Relaxed structures: Hf5Mo5Ge6

In Hf5Mo5Ge6, one Ge atom in 12 (next to 2 Ge, 5 Hf and 4 Mo) was replaced by Al, Si or Bi. All runs used one cell of 32 atoms, in which the atoms and the lattice relaxed.

Al substituting for Ge (next to 2 Ge, 5 Hf and 4 Mo) in Hf5Mo5Ge6 (P321), 1 in 12, relaxed in r2SCAN:
32
Lattice="7.7264 0 0 -3.8632 6.7069 -0.0264 0 -0.0417 10.578" pbc="T T T"
Mo 2.124 0.014 0.031
Ge -2.412 4.21 0.001
Ge 0.929 6.699 0.037
Hf 3.87 2.26 1.251
Mo 0.019 4.423 1.371
Al 3.168 -0.01 2.645
Hf 5.985 -0.01 2.645
Hf 0.938 1.552 2.599
Ge -1.528 2.657 2.625
Ge 2.335 4.029 2.638
Hf -2.925 5.134 2.664
Mo 3.882 2.263 3.892
Hf 0.007 4.426 4.011
Ge 4.793 -0.013 5.226
Mo -1.739 6.672 5.232
Mo 6.641 1.836 5.298
Ge 1.451 2.476 5.262
Ge -2.415 4.174 5.299
Mo 2.777 4.828 5.324
Hf 3.853 2.203 6.541
Mo -0.004 4.446 6.658
Ge 3.075 -0.031 7.934
Hf 5.9 -0.031 7.934
Hf 0.882 1.534 7.904
Ge 6.167 2.659 7.916
Ge 2.303 3.985 7.925
Hf 4.746 5.11 7.937
Mo 3.859 2.198 9.182
Hf -0.011 4.442 9.299
Mo 6.641 1.816 10.516
Ge 1.448 2.471 10.541
Mo 2.778 4.808 10.543

Al substituting for Ge (next to 2 Ge, 5 Hf and 4 Mo) in Hf5Mo5Ge6 (P321), 1 in 12, relaxed in PBEsol:
32
Lattice="7.6736 0 0 -3.8368 6.6608 -0.0218 0 -0.0345 10.511" pbc="T T T"
Mo 2.096 0.013 0.02
Ge -2.388 4.168 0.004
Ge 0.915 6.654 0.037
Hf 3.841 2.244 1.253
Mo 0.018 4.397 1.357
Al 3.141 -0.009 2.628
Hf 5.948 -0.009 2.628
Hf 0.923 1.543 2.585
Ge -1.523 2.645 2.609
Ge 2.314 3.998 2.625
Hf -2.914 5.1 2.649
Mo 3.855 2.247 3.877
Hf 0.004 4.4 3.981
Ge 4.751 -0.01 5.196
Ge 1.449 2.476 5.23
Mo -1.741 6.631 5.214
Mo 6.605 1.815 5.264
Ge -2.393 4.136 5.267
Mo 2.767 4.811 5.291
Hf 3.827 2.191 6.51
Mo -0.001 4.42 6.611
Ge 3.059 -0.026 7.883
Hf 5.865 -0.026 7.883
Hf 0.877 1.526 7.858
Ge 6.125 2.649 7.867
Ge 2.288 3.96 7.878
Hf 4.714 5.083 7.887
Mo 3.836 2.189 9.134
Hf -0.01 4.418 9.235
Mo 6.604 1.798 10.454
Ge 1.444 2.473 10.478
Mo 2.768 4.794 10.48

Si substituting for Ge (next to 2 Ge, 5 Hf and 4 Mo) in Hf5Mo5Ge6 (P321), 1 in 12, relaxed in r2SCAN:
32
Lattice="7.7092 0 0 -3.8546 6.6872 0.0175 0 0.0277 10.5768" pbc="T T T"
Ge 4.811 0.01 0.007
Ge 1.454 2.536 0.019
Mo 2.128 0.02 0.127
Hf 3.866 2.231 1.265
Mo -0.001 4.49 1.418
Si 3.122 0.007 2.644
Hf 5.911 0.007 2.644
Hf 0.945 1.555 2.651
Ge -1.519 2.677 2.653
Ge 2.336 4.024 2.653
Hf -2.909 5.146 2.655
Mo 3.853 2.212 3.888
Hf 0.012 4.47 4.041
Mo -1.726 6.681 5.179
Mo 6.638 1.847 5.317
Ge 1.439 2.516 5.32
Ge 5.309 4.165 5.287
Mo 2.796 4.841 5.312
Ge 0.956 6.691 5.299
Hf 3.844 2.234 6.542
Mo -0.019 4.492 6.699
Ge 3.048 0.021 7.933
Hf 5.887 0.021 7.933
Ge 6.15 2.701 7.944
Ge 2.296 4.027 7.939
Hf 4.739 5.134 7.894
Hf 0.884 1.595 7.989
Mo 3.836 2.237 9.183
Hf -0.011 4.494 9.341
Mo -1.058 1.888 10.57
Ge 5.294 4.213 10.563
Mo 2.783 4.882 10.565

Si substituting for Ge (next to 2 Ge, 5 Hf and 4 Mo) in Hf5Mo5Ge6 (P321), 1 in 12, relaxed in PBEsol:
32
Lattice="7.6591 0 0 -3.8296 6.6398 0.008 0 0.0127 10.5072" pbc="T T T"
Ge 4.767 0.008 0.006
Ge 1.45 2.524 0.008
Mo 2.1 0.014 0.102
Hf 3.836 2.212 1.263
Mo -0.003 4.455 1.392
Si 3.095 0.003 2.627
Hf 5.873 0.003 2.627
Hf 0.927 1.538 2.621
Ge -1.517 2.659 2.629
Ge 2.313 3.987 2.632
Hf -2.903 5.108 2.64
Mo 3.827 2.191 3.87
Hf 0.007 4.434 3.998
Mo -1.729 6.632 5.16
Mo 6.604 1.817 5.271
Ge 1.439 2.506 5.271
Ge 5.28 4.122 5.254
Mo 2.786 4.817 5.272
Ge 0.938 6.638 5.256
Hf 3.821 2.212 6.507
Mo -0.012 4.446 6.638
Ge 3.041 0.01 7.88
Hf 5.857 0.01 7.88
Hf 0.88 1.566 7.917
Ge 6.113 2.673 7.885
Ge 2.284 3.986 7.884
Hf 4.71 5.092 7.852
Mo 3.818 2.213 9.131
Hf -0.009 4.447 9.262
Mo -1.044 1.842 10.497
Ge 5.268 4.152 10.498
Mo 2.774 4.842 10.498

Bi substituting for Ge (next to 2 Ge, 5 Hf and 4 Mo) in Hf5Mo5Ge6 (P321), 1 in 12, relaxed in r2SCAN:
32
Lattice="7.7794 0 0 -3.8897 6.747 -0.0386 0 -0.0611 10.648" pbc="T T T"
Mo 6.674 1.881 0.027
Ge -2.427 4.241 -0.019
Mo 2.799 4.869 0.018
Hf 3.887 2.304 1.204
Mo -0.009 4.368 1.368
Hf 0.788 1.622 2.648
Ge 2.264 4.022 2.619
Hf 4.678 5.094 2.637
Bi 3.074 -0.015 2.662
Hf 6.025 -0.015 2.662
Ge 6.154 2.695 2.666
Mo 3.881 2.349 3.918
Hf -0.003 4.412 4.082
Mo 6.689 1.848 5.267
Ge 1.463 2.475 5.304
Ge -2.435 4.217 5.323
Mo 2.785 4.835 5.258
Ge 0.968 6.709 5.307
Mo 2.152 -0.021 5.514
Hf 3.917 2.225 6.573
Mo 0.042 4.42 6.72
Hf 0.966 1.522 7.937
Ge 3.203 -0.046 7.986
Hf 6.011 -0.046 7.986
Ge -1.516 2.638 7.971
Ge 2.374 4.018 7.963
Hf -2.924 5.134 7.996
Mo 3.932 2.236 9.213
Hf 0.027 4.43 9.36
Mo -1.738 6.677 10.42
Ge 4.858 -0.054 10.627
Ge 1.455 2.438 10.61

Bi substituting for Ge (next to 2 Ge, 5 Hf and 4 Mo) in Hf5Mo5Ge6 (P321), 1 in 12, relaxed in PBEsol:
32
Lattice="7.7278 0 0 -3.8639 6.6988 -0.0394 0 -0.0624 10.5729" pbc="T T T"
Mo 6.644 1.855 0.011
Ge -2.402 4.199 -0.015
Mo 2.793 4.853 0.01
Hf 3.863 2.288 1.205
Mo -0.001 4.337 1.348
Bi 3.064 -0.016 2.643
Hf 5.99 -0.016 2.643
Hf 0.791 1.608 2.62
Ge 6.119 2.676 2.642
Ge 2.255 3.991 2.605
Hf 4.655 5.06 2.627
Mo 3.863 2.33 3.899
Hf -0.001 4.379 4.042
Mo 6.656 1.814 5.237
Mo 2.78 4.812 5.236
Ge 1.462 2.469 5.262
Ge -2.408 4.167 5.291
Ge 0.95 6.659 5.266
Mo 2.117 -0.027 5.459
Hf 3.885 2.204 6.536
Mo 0.038 4.394 6.662
Ge 3.17 -0.047 7.93
Hf 5.968 -0.047 7.93
Hf 0.944 1.508 7.876
Ge -1.517 2.626 7.91
Ge 2.347 3.979 7.91
Hf -2.92 5.098 7.944
Mo 3.901 2.211 9.158
Hf 0.021 4.401 9.284
Mo -1.747 6.632 10.36
Ge 1.456 2.439 10.528
Ge 4.814 -0.053 10.554
